Relaxed structures: BiSbSe2Te

A uniaxial stress strained a sheet of BiSbSe2Te along a shortest lattice vector. Positive strain is tensile. The atoms and the rest of the lattice relaxed, so that the only stress is the imposed one.

A sheet of BiSbSe2Te, +1% uniaxial strain along a shortest lattice vector, relaxed in PBEsol:
5
Lattice="-2.0882 -3.5704 0 4.1765 0 0 0 0 20.1986" pbc="T T F"
Se 2.088 -1.212 6.518
Sb 0 -2.398 7.975
Te 0 0 9.989
Bi 2.088 -1.175 12.132
Se 0 -2.356 13.678

A sheet of BiSbSe2Te, +2% uniaxial strain along a shortest lattice vector, relaxed in PBEsol:
5
Lattice="-2.1089 -3.5593 0 4.2178 0 0 0 0 20.1986" pbc="T T F"
Se 2.109 -1.23 6.531
Sb 0 -2.41 7.98
Te -2.109 -3.559 9.99
Bi 2.109 -1.157 12.126
Se 0 -2.323 13.665

A sheet of BiSbSe2Te, +4% uniaxial strain along a shortest lattice vector, relaxed in PBEsol:
5
Lattice="-2.1503 -3.5367 0 4.3005 0 0 0 0 20.1986" pbc="T T F"
Se 2.15 -1.265 6.556
Sb 0 -2.431 7.991
Te 2.15 -3.536 9.991
Bi 2.15 -1.12 12.116
Se 0 -2.259 13.639

A sheet of BiSbSe2Te, +4% uniaxial strain along a shortest lattice vector, other dimensions held, relaxed in PBEsol:
5
Lattice="-2.1503 -3.5811 0 4.3005 0 0 0 0 20.1986" pbc="T T F"
Se 2.15 -1.257 6.579
Sb 0 -2.444 8.001
Te 2.15 -3.58 9.991
Bi 2.15 -1.15 12.106
Se 0 -2.313 13.615
